Relaxed structures: GeSc2Te4

In GeSc2Te4, every Sc atom was replaced by Al or Ga. Each began in the structure of GeSc2Te4, and the atoms and the lattice relaxed within its symmetry.

GeAl2Te4 (R-3m), unstable to distortion according to a learned potential, relaxed in rev-vdW-DF2 (VASP):
{"group": "R-3m", "cell": {"a": 3.941, "c": 42.995}, "sites": [["Al", "6c", 0, 0, 0.1434], ["Ge", "3a", 0, 0, 0], ["Te", "6c", 0, 0, 0.2932], ["Te", "6c", 0, 0, 0.443]]}

GeAl2Te4 (R-3m), unstable to distortion according to a learned potential, relaxed in LDA (SIESTA):
{"group": "R-3m", "cell": {"a": 3.908, "c": 42.132}, "sites": [["Al", "6c", 0, 0, 0.1435], ["Ge", "3a", 0, 0, 0], ["Te", "6c", 0, 0, 0.2927], ["Te", "6c", 0, 0, 0.4425]]}

GeGa2Te4 (R-3m), unstable to distortion according to a learned potential, relaxed in r2SCAN+D3(BJ) (VASP):
{"group": "R-3m", "cell": {"a": 3.936, "c": 42.534}, "sites": [["Ga", "6c", 0, 0, 0.1439], ["Ge", "3a", 0, 0, 0], ["Te", "6c", 0, 0, 0.2939], ["Te", "6c", 0, 0, 0.4438]]}

GeGa2Te4 (R-3m), unstable to distortion according to a learned potential, relaxed in rev-vdW-DF2 (VASP):
{"group": "R-3m", "cell": {"a": 3.973, "c": 41.569}, "sites": [["Ga", "6c", 0, 0, 0.1437], ["Ge", "3a", 0, 0, 0], ["Te", "6c", 0, 0, 0.2917], ["Te", "6c", 0, 0, 0.4411]]}

GeGa2Te4 (R-3m), unstable to distortion according to a learned potential, relaxed in LDA (SIESTA):
{"group": "R-3m", "cell": {"a": 3.933, "c": 40.667}, "sites": [["Ga", "6c", 0, 0, 0.1446], ["Ge", "3a", 0, 0, 0], ["Te", "6c", 0, 0, 0.291], ["Te", "6c", 0, 0, 0.4409]]}

GeGa2Te4 (R-3m), held on the lattice of GeSc2Te4, relaxed in r2SCAN+D3(BJ) (VASP):
{"group": "R-3m", "cell": {"a": 3.915, "c": 48.816}, "sites": [["Ga", "6c", 0, 0, 0.146], ["Ge", "3a", 0, 0, 0], ["Te", "6c", 0, 0, 0.2987], ["Te", "6c", 0, 0, 0.4495]]}

GeGa2Te4 (R-3m), held on the lattice of GeSc2Te4, relaxed in rev-vdW-DF2 (VASP):
{"group": "R-3m", "cell": {"a": 3.92, "c": 47.333}, "sites": [["Ga", "6c", 0, 0, 0.1454], ["Ge", "3a", 0, 0, 0], ["Te", "6c", 0, 0, 0.2965], ["Te", "6c", 0, 0, 0.4466]]}

GeGa2Te4 (R-3m), held on the lattice of GeSc2Te4, relaxed in LDA (SIESTA):
{"group": "R-3m", "cell": {"a": 3.881, "c": 45.706}, "sites": [["Ga", "6c", 0, 0, 0.1456], ["Ge", "3a", 0, 0, 0], ["Te", "6c", 0, 0, 0.2952], ["Te", "6c", 0, 0, 0.4458]]}
